Crystal record: Nb6RuAlC4 (P-6m2)

This crystal was derived from Ti6RuAlC4 (P-6m2; itself made from Ti3AlC2 by substitution) by replacing Ti by Nb.

Structure relaxed by r2SCAN in our DFT code. Relaxed separately: PBEsol (our DFT code).

Computing times, on virtual CPUs of a shared AMD EPYC server
Method | k-points | One run
r2SCAN (our DFT code) | 13×13×2 | 79 s on 1 CPU
PBEsol (our DFT code) | 13×13×2 | 57 s on 1 CPU
SCAN+rVV10 (VASP) | 13×13×2 | not given
LAK (VASP) | 13×13×2 | not given
HSE06 (our DFT code) | 12×12×2 | 57 s on 8 CPUs
One run is the wall time to compute the 12-atom cell from scratch, at fixed geometry with those k-points, plus any analysis of its bands, orbitals and charges, which differs between methods.

The formation energy's elemental references include diamond-cubic C. The resistivity is only the part that phonons cause in a perfect, ordered crystal, by the Boltzmann equation with harmonic phonons and no thermal expansion. In tests, half of 74 compounds measured 1.1 to 2 times r2SCAN's value, or 1.2 to 2.1 times PBEsol's, in part from their defects. A quarter measured more, carbides often several times as much, and a few about a third less than was computed. With a mean free path under about 3 nm a real metal's resistivity begins to saturate. That is left out, and may be why PBEsol puts titanium's and vanadium's about 25% high. Vanadium's is 60% high in r2SCAN, which makes its coupling too strong. The mean over directions is the inverse of the mean conductivity, and is near a polycrystal's value.

The crystal is hexagonal (P-6m2). Its primitive cell in POSCAR format:
Nb6RuAlC4
1.0
3.1201 0 0
-1.5601 2.7021 0
0 0 18.866
C Al Nb Ru
4 1 6 1
Direct
0.3333 0.6667 0.1835
0.6667 0.3333 0.6752
0.3333 0.6667 0.8165
0.6667 0.3333 0.3248
0 0 0
0.6667 0.3333 0.1196
0.3333 0.6667 0.6097
0.3333 0.6667 0.3903
0.6667 0.3333 0.8804
0 0 0.2539
0 0 0.7461
0 0 0.5

Formation energy (eV/atom): r2SCAN gives −0.592, PBEsol gives −0.545
Volume per atom (Å³): r2SCAN gives 13.25, PBEsol gives 12.99
Resistivity from phonons at 300 K (mean over directions), in μΩ cm: r2SCAN gives 83.3, PBEsol gives 64.8
Bulk modulus (GPa): PBEsol gives 235

It has no band gap in r2SCAN, and the states at the Fermi level are mainly Nb d. It has none in HSE06 either.

At 0 K, r2SCAN finds no imaginary vibration in a supercell of 600 atoms.